Relaxed structures: CdSn3Se4

Shear strain was applied to CdSn3Se4 between [100] and [001]. The strain is the decrease of the right angle between them, in hundredths of a radian. Indices refer to the conventional cell of the ordered crystal (P4/mmm). On the cubic axes of the simpler crystal in which Cd and Sn aren't told apart, [001] is of the type <100> and [100] is of the type <110>. Only the atoms relaxed in the strained cells.

CdSn3Se4 (P4/mmm), relaxed in BEEF-vdW (VASP):
{"group": "P4/mmm", "cell": {"a": 4.294, "c": 12.043}, "sites": [["Cd", "1a", 0, 0, 0], ["Se", "1c", 0.5, 0.5, 0], ["Se", "1d", 0.5, 0.5, 0.5], ["Se", "2g", 0, 0, 0.2403], ["Sn", "1b", 0, 0, 0.5], ["Sn", "2h", 0.5, 0.5, 0.2439]]}

CdSn3Se4 (P4/mmm), relaxed in HSE03 (our DFT code):
{"group": "P4/mmm", "cell": {"a": 4.217, "c": 11.833}, "sites": [["Cd", "1a", 0, 0, 0], ["Se", "1c", 0.5, 0.5, 0], ["Se", "1d", 0.5, 0.5, 0.5], ["Se", "2g", 0, 0, 0.2393], ["Sn", "1b", 0, 0, 0.5], ["Sn", "2h", 0.5, 0.5, 0.2437]]}

CdSn3Se4 (P4/mmm), relaxed in HSE06 (our DFT code):
{"group": "P4/mmm", "cell": {"a": 4.216, "c": 11.822}, "sites": [["Cd", "1a", 0, 0, 0], ["Se", "1c", 0.5, 0.5, 0], ["Se", "1d", 0.5, 0.5, 0.5], ["Se", "2g", 0, 0, 0.2389], ["Sn", "1b", 0, 0, 0.5], ["Sn", "2h", 0.5, 0.5, 0.2435]]}

CdSn3Se4 (P4/mmm), +1.5% shear strain between [100] and [001], relaxed in r2SCAN (our DFT code):
{"group": "P2/m", "cell": {"a": 4.215, "b": 4.215, "c": 11.819, "beta": 90.86}, "sites": [["Cd", "1a", 0, 0, 0], ["Se", "1e", 0.5, 0.5, 0], ["Se", "1h", 0.5, 0.5, 0.5], ["Se", "2m", 0.001, 0, 0.2394], ["Sn", "1c", 0, 0, 0.5], ["Sn", "2n", 0.4977, 0.5, 0.7563]]}

CdSn3Se4 (P4/mmm), +1.5% shear strain between [100] and [001], relaxed in PBEsol (our DFT code):
{"group": "P2/m", "cell": {"a": 4.166, "b": 4.165, "c": 11.689, "beta": 90.86}, "sites": [["Cd", "1a", 0, 0, 0], ["Se", "1e", 0.5, 0.5, 0], ["Se", "1h", 0.5, 0.5, 0.5], ["Se", "2m", 0.0007, 0, 0.2409], ["Sn", "1c", 0, 0, 0.5], ["Sn", "2n", 0.4982, 0.5, 0.7551]]}

CdSn3Se4 (P4/mmm), +1.5% shear strain between [100] and [001], relaxed in BEEF-vdW (VASP):
{"group": "P2/m", "cell": {"a": 4.294, "b": 4.294, "c": 12.044, "beta": 90.86}, "sites": [["Cd", "1a", 0, 0, 0], ["Se", "1e", 0.5, 0.5, 0], ["Se", "1h", 0.5, 0.5, 0.5], ["Se", "2m", 0.0003, 0, 0.2403], ["Sn", "1c", 0, 0, 0.5], ["Sn", "2n", 0.4982, 0.5, 0.7561]]}

CdSn3Se4 (P4/mmm), +1.5% shear strain between [100] and [001], relaxed in HSE03 (our DFT code):
{"group": "P2/m", "cell": {"a": 4.217, "b": 4.217, "c": 11.833, "beta": 90.86}, "sites": [["Cd", "1a", 0, 0, 0], ["Se", "1e", 0.5, 0.5, 0], ["Se", "1h", 0.5, 0.5, 0.5], ["Se", "2m", 0.0006, 0, 0.2393], ["Sn", "1c", 0, 0, 0.5], ["Sn", "2n", 0.4982, 0.5, 0.7563]]}

CdSn3Se4 (P4/mmm), +1.5% shear strain between [100] and [001], relaxed in HSE06 (our DFT code):
{"group": "P2/m", "cell": {"a": 4.216, "b": 4.215, "c": 11.822, "beta": 90.86}, "sites": [["Cd", "1a", 0, 0, 0], ["Se", "1e", 0.5, 0.5, 0], ["Se", "1h", 0.5, 0.5, 0.5], ["Se", "2m", 0.0009, 0, 0.2389], ["Sn", "1c", 0, 0, 0.5], ["Sn", "2n", 0.4979, 0.5, 0.7565]]}

CdSn3Se4 (P4/mmm), +3% shear strain between [100] and [001], relaxed in r2SCAN (our DFT code):
{"group": "P2/m", "cell": {"a": 4.216, "b": 4.215, "c": 11.82, "beta": 91.72}, "sites": [["Cd", "1a", 0, 0, 0], ["Se", "1e", 0.5, 0.5, 0], ["Se", "1h", 0.5, 0.5, 0.5], ["Se", "2m", 0.0021, 0, 0.2394], ["Sn", "1c", 0, 0, 0.5], ["Sn", "2n", 0.4955, 0.5, 0.7563]]}

CdSn3Se4 (P4/mmm), +3% shear strain between [100] and [001], relaxed in PBEsol (our DFT code):
{"group": "P2/m", "cell": {"a": 4.166, "b": 4.165, "c": 11.689, "beta": 91.72}, "sites": [["Cd", "1a", 0, 0, 0], ["Se", "1e", 0.5, 0.5, 0], ["Se", "1h", 0.5, 0.5, 0.5], ["Se", "2m", 0.0015, 0, 0.2409], ["Sn", "1c", 0, 0, 0.5], ["Sn", "2n", 0.4963, 0.5, 0.7551]]}

CdSn3Se4 (P4/mmm), +3% shear strain between [100] and [001], relaxed in BEEF-vdW (VASP):
{"group": "P2/m", "cell": {"a": 4.294, "b": 4.294, "c": 12.045, "beta": 91.72}, "sites": [["Cd", "1a", 0, 0, 0], ["Se", "1e", 0.5, 0.5, 0], ["Se", "1h", 0.5, 0.5, 0.5], ["Se", "2m", 0.0003, 0, 0.2403], ["Sn", "1c", 0, 0, 0.5], ["Sn", "2n", 0.4965, 0.5, 0.7562]]}

CdSn3Se4 (P4/mmm), +3% shear strain between [100] and [001], relaxed in HSE03 (our DFT code):
{"group": "P2/m", "cell": {"a": 4.217, "b": 4.217, "c": 11.834, "beta": 91.72}, "sites": [["Cd", "1a", 0, 0, 0], ["Se", "1e", 0.5, 0.5, 0], ["Se", "1h", 0.5, 0.5, 0.5], ["Se", "2m", 0.0013, 0, 0.2393], ["Sn", "1c", 0, 0, 0.5], ["Sn", "2n", 0.4962, 0.5, 0.7563]]}

CdSn3Se4 (P4/mmm), +3% shear strain between [100] and [001], relaxed in HSE06 (our DFT code):
{"group": "P2/m", "cell": {"a": 4.216, "b": 4.215, "c": 11.823, "beta": 91.72}, "sites": [["Cd", "1a", 0, 0, 0], ["Se", "1e", 0.5, 0.5, 0], ["Se", "1h", 0.5, 0.5, 0.5], ["Se", "2m", 0.0018, 0, 0.2389], ["Sn", "1c", 0, 0, 0.5], ["Sn", "2n", 0.4958, 0.5, 0.7565]]}

CdSn3Se4 (P4/mmm), +4.5% shear strain between [100] and [001], relaxed in r2SCAN (our DFT code):
{"group": "P2/m", "cell": {"a": 4.216, "b": 4.215, "c": 11.822, "beta": 92.58}, "sites": [["Cd", "1a", 0, 0, 0], ["Se", "1e", 0.5, 0.5, 0], ["Se", "1h", 0.5, 0.5, 0.5], ["Se", "2m", 0.0032, 0, 0.2394], ["Sn", "1c", 0, 0, 0.5], ["Sn", "2n", 0.4932, 0.5, 0.7563]]}

CdSn3Se4 (P4/mmm), +4.5% shear strain between [100] and [001], relaxed in PBEsol (our DFT code):
{"group": "P2/m", "cell": {"a": 4.167, "b": 4.165, "c": 11.691, "beta": 92.58}, "sites": [["Cd", "1a", 0, 0, 0], ["Se", "1e", 0.5, 0.5, 0], ["Se", "1h", 0.5, 0.5, 0.5], ["Se", "2m", 0.0024, 0, 0.2409], ["Sn", "1c", 0, 0, 0.5], ["Sn", "2n", 0.4943, 0.5, 0.7551]]}

CdSn3Se4 (P4/mmm), +4.5% shear strain between [100] and [001], relaxed in BEEF-vdW (VASP):
{"group": "P2/m", "cell": {"a": 4.295, "b": 4.294, "c": 12.047, "beta": 92.58}, "sites": [["Cd", "1a", 0, 0, 0], ["Se", "1e", 0.5, 0.5, 0], ["Se", "1h", 0.5, 0.5, 0.5], ["Se", "2m", 0.0003, 0, 0.2403], ["Sn", "1c", 0, 0, 0.5], ["Sn", "2n", 0.4949, 0.5, 0.7562]]}

CdSn3Se4 (P4/mmm), +4.5% shear strain between [100] and [001], relaxed in HSE03 (our DFT code):
{"group": "P2/m", "cell": {"a": 4.218, "b": 4.217, "c": 11.836, "beta": 92.58}, "sites": [["Cd", "1a", 0, 0, 0], ["Se", "1e", 0.5, 0.5, 0], ["Se", "1h", 0.5, 0.5, 0.5], ["Se", "2m", 0.0022, 0, 0.2392], ["Sn", "1c", 0, 0, 0.5], ["Sn", "2n", 0.4941, 0.5, 0.7563]]}

CdSn3Se4 (P4/mmm), +4.5% shear strain between [100] and [001], relaxed in HSE06 (our DFT code):
{"group": "P2/m", "cell": {"a": 4.216, "b": 4.215, "c": 11.825, "beta": 92.58}, "sites": [["Cd", "1a", 0, 0, 0], ["Se", "1e", 0.5, 0.5, 0], ["Se", "1h", 0.5, 0.5, 0.5], ["Se", "2m", 0.003, 0, 0.2388], ["Sn", "1c", 0, 0, 0.5], ["Sn", "2n", 0.4936, 0.5, 0.7565]]}
